Relaxed structures: In2Al2N3P

One point defect at a time was put into In2Al2N3P: P vacancy; Al-on-P antisite. The perfect cell has 32 atoms. Its lattice was held, and the atoms relaxed.

A neutral P vacancy in In2Al2N3P (Cm), 32-atom cell, relaxed in PBEsol:
31
Lattice="2.752 -3.5014 -5.3521 2.752 3.5014 -5.3521 9.9406 3.5014 5.6249" pbc="T T T"
In 3.729 0.013 -7.234
Al 7.151 0.106 -7.181
In 10.054 1.751 -6.997
N 5.612 -0.006 -6.141
In 5.765 1.751 -4.931
In 12.199 3.527 -4.818
In 5.413 -1.751 -4.698
Al 8.394 -0.021 -4.416
Al 8.394 3.522 -4.416
N 7.677 1.751 -3.887
N 14.18 3.548 -3.82
P 4.073 1.751 -3.201
P 10.411 3.526 -3.192
In 0.977 -0.013 -1.882
Al 4.399 -0.106 -1.829
Al 10.755 1.751 -1.815
Al 10.788 5.252 -1.756
In 7.258 1.751 -1.677
N 6.079 -0.011 -0.955
N 12.471 1.751 -0.954
N 6.079 3.513 -0.955
N 12.479 5.252 -0.877
N 2.86 0.006 -0.789
N 9.25 1.751 -0.714
N 9.281 5.252 -0.657
In 9.447 3.475 0.534
Al 12.193 1.751 0.938
Al 12.155 5.252 1.016
N 4.786 1.751 1.461
N 11.428 3.455 1.532
P 7.658 3.477 2.16

A neutral Al-on-P antisite in In2Al2N3P (Cm), 32-atom cell, relaxed in PBEsol:
32
Lattice="2.752 -3.5014 -5.3521 2.752 3.5014 -5.3521 9.9406 3.5014 5.6249" pbc="T T T"
In 9.98 1.751 -7.054
Al 7.292 -0.113 -7.039
N 5.646 -0.023 -6.165
In 5.813 1.751 -4.966
In 12.091 3.467 -4.85
In 5.604 -1.751 -4.815
Al 8.472 -0.029 -4.364
Al 8.472 3.53 -4.364
N 7.712 1.751 -3.903
N 14.027 3.464 -3.891
P 4.067 1.751 -3.279
Al 3.711 -1.751 -3.074
P 10.416 3.526 -3.14
Al 10.787 1.751 -1.809
Al 4.54 0.113 -1.687
In 7.391 1.751 -1.681
In 13.667 3.514 -1.658
Al 10.782 5.252 -1.733
N 12.48 1.751 -0.981
N 6.204 0.059 -0.876
N 6.204 3.442 -0.876
N 12.493 5.252 -0.89
N 2.894 0.023 -0.813
N 9.311 1.751 -0.673
N 9.195 5.252 -0.745
In 9.339 3.536 0.502
Al 11.954 1.751 0.864
Al 12.051 5.252 0.977
N 4.884 1.751 1.447
N 11.275 3.539 1.461
P 7.664 3.477 2.212
In 10.915 3.489 3.694
